Computed properties of LuLi2Ag3 (P-3m1)

This crystal was modelled from ScAg5 (C2/m) by replacing Sc by Lu, then replacing 40% of the Ag by Li in an ordered pattern.

How was it computed?
The geometry is from r2SCAN (500 eV cutoff) under symmetry constraints. Values from the hybrid HSE06, PBEsol and the machine-learned potential PET-OMAD-S follow a separate relaxation.

Computing times, on virtual CPUs of a shared AMD EPYC server
Method | k-points | One run
r2SCAN | 10×10×7 | 57 s on 1 CPU
PBEsol | 10×10×7 | 89 s on 1 CPU
r2SCAN+D3(BJ)+SOC | 10×10×7 | 62 s on 2 CPUs
HSE06 | 8×8×6 | 54 s on 6 CPUs
PET-OMAD-S | n/a | under 1 s on 1 CPU
One run is the wall time to compute the 6-atom cell from scratch, at fixed geometry with those k-points, plus any analysis of its bands, orbitals and charges, which differs between methods.

An atom moved by 0.9 Å as the cell relaxed, so its bonds may not be those that it was built with. The cell's proportions changed by 46% as it relaxed. A machine-learned potential finds that this structure, once disturbed, distorts and gains at least 17 meV per atom. HSE06 tends to make a metal's bands too wide and its moments too large, so a GGA is often nearer to measurement. The density of states is a broadened average over interpolated bands, and can be 20% or more from the value at the Fermi level itself.

Where are the atoms?
Trigonal, P-3m1 (No. 164), with a = 4.540 Å, c = 6.139 Å
Lu 1a (0, 0, 0)
Ag 1b (0, 0, 1/2), 2d (1/3, 2/3, 0.236)
Li 2d (2/3, 1/3, 0.334)

What is known of its stability?
At 0 K, PBEsol finds no imaginary vibration at the zone centre, though PET-OMAD-S finds it unstable, with imaginary vibration in a supercell of 48 atoms (down to 41i cm⁻¹).

What does the calculation predict?
Property | r2SCAN | HSE06 | PBEsol | PET-OMAD-S
Formation energy (eV/atom) | −0.160 | −0.171 | −0.179 | −0.167
Volume per atom (Å³) | 18.26 | 18.95 | 17.70 | 17.86
Bulk modulus (GPa) | n/a | n/a | 59 | 53
Density of states within 0.4 eV of E_F (states/eV per atom) | 0.46 | 0.42 | 0.47 | n/a
Shear modulus (GPa) | n/a | n/a | 20 | 19
Debye temperature from elasticity (K) | n/a | n/a | 201 | 196

It has no band gap in r2SCAN. It has none in HSE06 either.